Relaxed structures: GeSi2O6

One point defect at a time was put into GeSi2O6: O vacancy (site 1 of 3); O vacancy (site 3 of 3); Si-on-Ge antisite. The perfect cell has 36 atoms. Its lattice was held, and the atoms relaxed.

A neutral O vacancy (site 1 of 3) in GeSi2O6 (C2), 36-atom cell, relaxed in PBE (VASP):
35
Lattice="0.0335 5.0053 5.5754 0.0335 -5.0053 5.5754 8.8071 0 0.0526" pbc="T T T"
O 5.02 -0.762 1.425
Si 6.488 -1.306 1.909
Si 2.077 1.233 1.913
O 6.323 2.168 2.567
O 2.048 -0.181 2.723
O 7.101 -0.323 3.047
O 2.533 2.352 2.987
O 2.814 -2.654 3.067
Si 6.748 1.112 3.742
Si 2.486 -1.262 3.855
O 8.218 -3.457 4.314
O 8.15 1.545 4.481
O 5.501 0.94 4.769
O 5.672 -3.809 4.933
O 1.227 3.71 4.902
O 1.327 -1.436 4.989
Ge 4.194 -0.123 5.378
Ge 4.446 -4.84 5.639
Ge 8.814 -2.457 5.629
Ge 8.831 2.653 5.655
O 3.166 -3.804 6.24
O 7.587 -1.379 6.25
O 3.231 1.136 6.243
O 7.515 3.677 6.192
O 4.978 -1.046 6.716
O 0.623 -3.467 6.883
O 0.756 1.858 6.988
Si 6.416 -1.383 7.407
Si 2.221 1.315 7.499
O 6.321 2.227 8.136
O 1.951 -0.104 8.242
O 6.847 -0.302 8.561
Si 2.403 -1.231 9.316
Si 6.783 1.153 9.271
O 3.862 -0.895 9.968

A neutral O vacancy (site 3 of 3) in GeSi2O6 (C2), 36-atom cell, relaxed in PBE (VASP):
35
Lattice="0.0335 5.0053 5.5754 0.0335 -5.0053 5.5754 8.8071 0 0.0526" pbc="T T T"
Ge 4.449 0.065 0.117
O 5.061 -0.983 1.371
Si 6.511 -1.402 1.97
Si 2.049 1.066 2.064
O 6.213 2.119 2.515
O 2.349 -2.373 2.732
O 6.988 -0.35 3.126
O 2.482 2.292 3.068
Si 2.224 -0.964 3.55
Si 6.779 1.157 3.706
O 3.712 -0.696 4.224
O 8.23 1.72 4.207
O 8.265 -3.482 4.368
O 1.16 -1.223 4.797
O 5.71 -3.883 5.015
O 5.751 1.164 4.977
O 1.293 3.717 4.987
Ge 0.037 2.617 5.528
Ge 0.088 -2.41 5.566
Ge 4.441 0.16 5.575
O 7.631 -1.405 6.312
O 3.266 1.231 6.296
O 7.64 3.634 6.334
O 3.216 -3.999 6.44
O 0.63 1.456 6.701
O 5.051 -0.935 6.804
O 0.704 -3.465 6.852
Si 2.089 1.297 7.424
Si 6.476 -1.395 7.466
O 6.372 2.13 8.201
O 2.016 -0.074 8.294
O 6.927 -0.394 8.683
Si 2.425 -1.251 9.345
Si 6.833 1.085 9.363
O 3.901 -0.918 9.954

A neutral Si-on-Ge antisite in GeSi2O6 (C2), 36-atom cell, relaxed in PBE (VASP):
36
Lattice="0.0335 5.0053 5.5754 0.0335 -5.0053 5.5754 8.8071 0 0.0526" pbc="T T T"
O 5.05 -0.812 1.194
Si 6.43 -1.33 1.891
Si 2.136 1.188 1.876
O 1.902 -0.28 2.537
O 6.3 2.209 2.566
O 2.639 2.215 3.048
O 6.902 -0.308 3.072
Si 2.376 -1.312 3.703
Si 6.772 1.17 3.731
O 3.828 -0.869 4.308
O 8.231 1.594 4.328
O 8.14 -3.347 4.372
O 5.574 -3.916 4.927
O 1.268 -1.302 4.904
O 1.272 3.64 4.909
O 5.686 1.191 4.956
Si 4.437 -4.874 5.602
Ge 0.034 -2.345 5.575
Ge 4.437 0.147 5.602
Ge 0.034 2.603 5.575
O 3.188 1.191 6.247
O 3.3 -3.916 6.277
O 7.606 -1.302 6.299
O 7.602 3.64 6.294
O 0.734 -3.347 6.831
O 5.046 -0.869 6.895
O 0.643 1.594 6.875
Si 6.498 -1.312 7.5
Si 2.103 1.17 7.472
O 1.972 -0.308 8.131
O 6.235 2.215 8.156
O 2.574 2.209 8.637
O 6.972 -0.28 8.666
Si 2.444 -1.33 9.313
Si 6.738 1.188 9.327
O 3.824 -0.812 10.009
